Relaxed structures: ZrO2

In ZrO2, one Zr atom in 8 was replaced by Sr, Ag or Pb. All runs used one cell of 24 atoms, in which the atoms and the lattice relaxed.

ZrO2 (P21/c), relaxed in PBEsol (our DFT code):
{"group": "P2_1/c", "cell": {"a": 5.128, "b": 5.212, "c": 5.295, "beta": 99.61}, "sites": [["O", "4e", 0.0514, 0.2422, 0.0203], ["O", "4e", 0.4299, 0.6633, 0.1589], ["Zr", "4e", 0.2228, 0.5432, 0.7906]]}

Sr substituting for Zr in ZrO2 (P21/c), 1 in 8, spin-polarized, relaxed in PBEsol (our DFT code):
24
Lattice="4.3683 0.0668 5.3352 -5.1841 5.2067 0.0254 -5.2916 -5.3131 -0.0182" pbc="T T T"
O -5.085 -1.388 0.142
O -3.041 -3.392 0.667
O -3.166 1.765 0.854
Zr -6.606 -2.677 1.011
Zr -6.609 2.8 1.184
Sr 1.068 0.049 1.529
Zr -4.374 0.165 1.521
O -2.594 -0.844 1.828
O -7.262 -1.016 1.939
O -5.895 1.308 2.538
O -0.74 1.463 2.657
O -0.399 -1.41 2.858
O -5.213 -1.296 2.893
O -3.553 0.915 3.461
O 1.822 0.964 3.643
Zr -6.936 -0.244 3.844
Zr -1.852 -0.223 3.809
Zr 0.41 -2.811 4.191
Zr 0.44 2.365 4.239
O 2.025 -1.456 4.388
O -3.144 -1.705 4.532
O -1.127 -3.946 5.125
O -1.095 1.199 5.234
O -0.806 3.801 5.334

Ag substituting for Zr in ZrO2 (P21/c), 1 in 8, spin-polarized, relaxed in PBEsol (our DFT code):
24
Lattice="4.2914 -0.074 5.2465 -5.1998 5.2239 -0.0256 -5.1254 -5.1509 0.0609" pbc="T T T"
O -4.929 -1.188 0.152
O -4.962 4.048 0.157
O -3.04 1.683 0.713
O -3.054 -3.467 0.807
Zr -6.426 -2.391 1.091
Zr -6.549 2.843 1.124
Zr -4.241 0.262 1.514
Ag 0.991 0.048 1.745
O -7.627 -0.894 1.9
O -2.577 -0.915 1.886
O -0.637 1.25 2.45
O -5.814 1.301 2.47
O -0.269 -1.445 2.823
O -5.383 -1.339 2.795
O -3.455 0.937 3.382
O 1.697 0.894 3.398
Zr -1.794 -0.241 3.745
Zr -6.892 -0.199 3.797
Zr 0.427 2.375 4.126
Zr 0.486 -2.892 4.198
O -3.02 -1.662 4.52
O -3.008 3.505 4.491
O -1.209 -3.815 5.006
O -1.121 1.292 5.094

Ag substituting for Zr in ZrO2 (P21/c), 1 in 8, spin-polarized, relaxed in r2SCAN (VASP):
24
Lattice="4.3251 -0.0734 5.2941 -5.2263 5.2403 -0.0368 -5.1507 -5.1662 0.0484" pbc="T T T"
O -4.959 -1.192 0.153
O -4.99 4.058 0.152
O -3.049 1.673 0.698
O -3.06 -3.487 0.794
Zr -6.461 -2.408 1.084
Zr -6.573 2.851 1.125
Zr -4.252 0.253 1.514
Ag 1.003 0.05 1.754
O -7.672 -0.91 1.91
O -2.588 -0.931 1.909
O -5.832 1.3 2.462
O -0.635 1.255 2.458
O -5.41 -1.343 2.812
O -0.272 -1.449 2.854
O 1.717 0.907 3.407
O -3.461 0.954 3.386
Zr -6.924 -0.195 3.808
Zr -1.799 -0.234 3.77
Zr 0.503 -2.892 4.224
Zr 0.445 2.39 4.153
O -3.02 3.532 4.535
O -3.027 -1.656 4.558
O -1.197 -3.822 5.029
O -1.11 1.303 5.118

Pb substituting for Zr in ZrO2 (P21/c), 1 in 8, relaxed in PBEsol (our DFT code):
24
Lattice="4.3022 -0.0043 5.264 -5.1563 5.2378 -0.0024 -5.1499 -5.2315 0.001" pbc="T T T"
O -4.914 -1.254 0.106
O -4.94 3.95 0.089
O -3.084 -3.418 0.798
O -3.078 1.77 0.835
Zr -6.455 -2.406 1.092
Zr -6.511 2.836 1.103
Zr -4.249 0.228 1.517
Pb 0.922 0.179 1.549
O -7.564 -0.865 1.818
O -2.512 -0.853 1.811
O -5.817 1.343 2.499
O -0.696 1.351 2.54
O -5.32 -1.362 2.747
O -0.226 -1.387 2.755
O -3.509 0.858 3.455
O 1.691 0.873 3.511
Zr -6.874 -0.222 3.743
Zr -1.781 -0.222 3.748
Zr 0.484 -2.84 4.139
Zr 0.479 2.389 4.171
O -2.931 3.48 4.429
O -2.949 -1.742 4.457
O -1.113 -3.936 5.095
O -1.098 1.274 5.144

Pb substituting for Zr in ZrO2 (P21/c), 1 in 8, relaxed in r2SCAN (VASP):
24
Lattice="4.3346 -0.0074 5.3144 -5.1847 5.2502 -0.014 -5.175 -5.2407 -0.0071" pbc="T T T"
O -4.944 -1.256 0.109
O -4.972 3.967 0.092
O -3.087 -3.458 0.781
O -3.083 1.752 0.814
Zr -6.49 -2.417 1.09
Zr -6.549 2.837 1.102
Zr -4.261 0.223 1.519
Pb 0.935 0.168 1.563
O -7.621 -0.894 1.843
O -2.532 -0.879 1.843
O -5.836 1.341 2.494
O -0.683 1.345 2.541
O -5.348 -1.362 2.772
O -0.223 -1.387 2.787
O -3.508 0.884 3.455
O 1.713 0.896 3.517
Zr -6.912 -0.215 3.763
Zr -1.787 -0.215 3.775
Zr 0.498 -2.842 4.175
Zr 0.497 2.4 4.2
O -2.966 -1.72 4.509
O -2.951 3.509 4.483
O -1.106 -3.937 5.122
O -1.087 1.282 5.17
